Orthorhombic NbTaMo2 from first principles

This crystal was modelled from NbWMo2 (Cmmm; itself made from W by substitution) by replacing W by Ta.

The DFT code relaxed the cell in PBEsol, with the DFT code's soft PAW datasets, plane waves to 420 eV, Gaussian smearing of 0.1 eV. A copy was also relaxed with the machine-learned potential PET-OMat-S.

Computing times, on virtual CPUs of a shared Intel Xeon (Granite Rapids) server
Method | k-points | One run
PBEsol | 16×16×5 | 74 s on 1 CPU
r2SCAN | 16×16×5 | 79 s on 1 CPU
PET-OMat-S | n/a | under 1 s on 1 CPU
One run is the wall time to compute the 4-atom cell from scratch, at fixed geometry with those k-points, plus any analysis of its bands, orbitals and charges, which differs between methods.

The plasma energy is the unscreened one, from the bands' slopes on the Fermi surface, which was sampled on a fine grid of its own, and not on the k-mesh. It is not the plasmon's energy, which is shifted by transitions between bands. Among metals that have been measured, Drude fits to optical data mostly come within 10% of such values for simple and noble metals. They are up to about 40% lower for transition metals and their compounds, and lower still for strongly correlated ones. The mean over directions is a root mean square. Spin-orbit coupling can matter with Ta: in tests on metals with 5d elements, it lowered the plasma energy by 5% typically and 17% at most. The resistivity is only the part that phonons cause in a perfect, ordered crystal, by the Boltzmann equation with harmonic phonons and no thermal expansion. In tests, half of 39 compounds measured 1.2 to 2 times PBEsol's, in part from their defects. A third measured more, carbides often several times as much, and a few somewhat less. Spin-orbit coupling is left out, and can matter with Ta: in tests with Ta, W, Re, Ir and Pt, leaving it out put the resistivity 4 to 36% low. The mean over directions is the inverse of the mean conductivity, and is near a polycrystal's value.

Method | Formation energy (eV/atom) | Volume per atom (Å³) | Resistivity from phonons at 300 K (mean over directions), in μΩ cm | Drude plasma energy (mean over directions), in eV
PBEsol | −0.094 | 16.32 | 5.5 | 7.73
PET-OMat-S | −0.076 | 16.92 | n/a | n/a

It has no band gap in PBEsol, and the states at the Fermi level are mainly Mo d and Ta d.

At 0 K, PBEsol finds no imaginary vibration in a supercell of 128 atoms.

Orthorhombic, Cmmm (No. 65), with a = 3.195 Å, b = 4.584 Å, c = 8.914 Å
Nb 2b (0, 1/2, 0)
Mo 4k (0, 0, 0.250)
Ta 2c (0, 1/2, 1/2)